Relaxed structures: Sr3Ga3Si2TaO14

In Sr3Ga3Si2TaO14, every Ga atom was replaced by Al or In. Each began in the structure of Sr3Ga3Si2TaO14, and the atoms and the lattice relaxed within its symmetry.

Sr3Al3Si2TaO14 (P321), held on the lattice of Sr3Ga3Si2TaO14, relaxed in PBEsol:
{"group": "P321", "cell": {"a": 8.283, "c": 5.067}, "sites": [["Al", "3f", 0, 0.7424, 0.5], ["O", "2d", "1/3", "2/3", 0.2108], ["O", "6g", 0.103, 0.2222, 0.2352], ["O", "6g", 0.164, 0.6922, 0.6588], ["Si", "2d", "1/3", "2/3", 0.5284], ["Sr", "3e", 0, 0.4244, 0], ["Ta", "1a", 0, 0, 0]]}
